Crystal record: Na2NiV3O10 (Pm)

The starting structure is that of LiV2O5 (Pm), with the V on one of its sites replaced by Ni, and Li replaced by Na.

VASP relaxed the atoms and the lattice in PBE+U, with PBE PAW potentials (O, Na_pv, V_pv, Ni_pv), a 520 eV cutoff, Gaussian smearing of 0.05 eV, U = 3.25 eV on V d, U = 6.2 eV on Ni d and 4×6×2 k-points along the computed cell's own vectors. r2SCAN was run once at that geometry, with no U, from the same starting spins. The spins are collinear and spin–orbit coupling is left out, so no moment has an orbital part. An atom's moment is the part within a sphere round it, so the atoms' moments needn't add up to the cell's. In a test, such moments on V to Ni lay typically 0.2 to 0.4 μB from measured ordered moments.

Computing times, on virtual CPUs of a shared server
Method | k-points | Work | Runs | Total CPU time
PBE+U (VASP) | 4×6×2 | 1 cell of 16 atoms, relaxed | 8 | 3.7 h
r2SCAN (VASP) | 4×6×2 | 1 cell of 16 atoms, fixed geometry | 1 | 57 min
A total includes any relaxation, mostly from another method's geometry, and further runs for band edges, spin states, other properties or references, whose cells and meshes can differ.

The atoms moved far, or the cell changed much in shape, as it relaxed. So its bonds may not be those of the starting structure. The PBE+U formation energy is against the pure elements, each relaxed by the same method but with no U on V or Ni. It includes the fitted corrections of Wang et al. (2021) that the Materials Project uses: −0.687 eV for each O, −1.700 eV for each V and −2.541 eV for each Ni. In a test on known compounds, such values lay typically 0.05 eV per atom from measured enthalpies, and over 0.18 in one case of ten. It doesn't show whether the crystal is stable against other compounds.

The crystal is monoclinic (Pm). Its 16-atom cell in JSON:
{"lattice_angstrom": [[5.232, 0.0, 0.0051], [0.0, 3.6207, 0.0], [0.0036, 0.0, 11.6043]], "species": ["O", "O", "O", "O", "O", "O", "O", "O", "O", "O", "Na", "Na", "V", "V", "V", "Ni"], "fractional": [[0.5984, 0.0, 0.1238], [0.3989, 0.5, 0.6196], [0.3914, 0.5, 0.8694], [0.5805, 0.0, 0.3642], [0.9915, 0.0, 0.9238], [0.0647, 0.5, 0.4345], [0.9899, 0.5, 0.0574], [0.9776, 0.0, 0.5877], [0.9426, 0.5, 0.751], [0.0553, 0.0, 0.2314], [0.6151, 0.0, 0.7357], [0.3855, 0.5, 0.2705], [0.0914, 0.5, 0.5896], [0.0807, 0.5, 0.8894], [0.9077, 0.0, 0.0994], [0.929, 0.0, 0.3954]]}

Spin moments in μB, in the same order of atoms:
PBE+U: 0.01 0.01 0.00 0.75 0.00 0.06 0.00 0.05 0.00 0.03 0.00 0.00 −0.03 0.00 0.03 1.81
r2SCAN: 0.02 0.03 0.00 0.82 0.00 0.15 0.00 0.09 0.01 0.06 0.00 0.00 −0.18 −0.02 0.01 1.74

Net spin moment of the 16-atom cell: PBE+U gives 3.00 μB, r2SCAN gives 3.00 μB
Formation energy: PBE+U gives −2.056 eV/atom
Volume: PBE+U gives 13.74 Å³ per atom

In PBE+U the state given has parallel spins, and a gap at the computed k-points. Its spins started with sizes of 3 μB on V and 3 μB on Ni. The crystal was relaxed from a start with parallel spins. No other order was tried, so the true one is left open. The relaxation kept the symmetry of the atoms and their starting spins. Any distortions of under 0.02 Å were then averaged out.